Relaxed structures: Pb

The crystal structure of Pb was changed from fcc to hcp, C2/m or bcc. The composition was held, and the atoms and the lattice relaxed within each structure's symmetry.

Pb (Fm-3m), relaxed in PBEsol (Quantum ESPRESSO):
{"group": "Fm-3m", "cell": {"a": 4.928}, "sites": [["Pb", "4a", 0, 0, 0]]}

Pb (Fm-3m), relaxed in BEEF-vdW (VASP):
{"group": "Fm-3m", "cell": {"a": 5.106}, "sites": [["Pb", "4a", 0, 0, 0]]}

Pb (Fm-3m), relaxed in LDA (VASP):
{"group": "Fm-3m", "cell": {"a": 4.888}, "sites": [["Pb", "4a", 0, 0, 0]]}

Pb (P63/mmc), started as hcp, relaxed in PBEsol (Quantum ESPRESSO):
{"group": "P6_3/mmc", "cell": {"a": 3.465, "c": 5.714}, "sites": [["Pb", "2c", "1/3", "2/3", 0.25]]}

Pb (P63/mmc), started as hcp, relaxed in BEEF-vdW (VASP):
{"group": "P6_3/mmc", "cell": {"a": 3.587, "c": 5.924}, "sites": [["Pb", "2c", "1/3", "2/3", 0.25]]}

Pb (P63/mmc), started as C2/m, relaxed in LDA (VASP):
{"group": "P6_3/mmc", "cell": {"a": 3.439, "c": 5.666}, "sites": [["Pb", "2c", "1/3", "2/3", 0.25]]}

Pb (Im-3m), unstable to distortion according to a learned potential, relaxed in PBEsol (Quantum ESPRESSO):
{"group": "Im-3m", "cell": {"a": 3.905}, "sites": [["Pb", "2a", 0, 0, 0]]}

Pb (Im-3m), unstable to distortion according to a learned potential, relaxed in BEEF-vdW (VASP):
{"group": "Im-3m", "cell": {"a": 4.047}, "sites": [["Pb", "2a", 0, 0, 0]]}
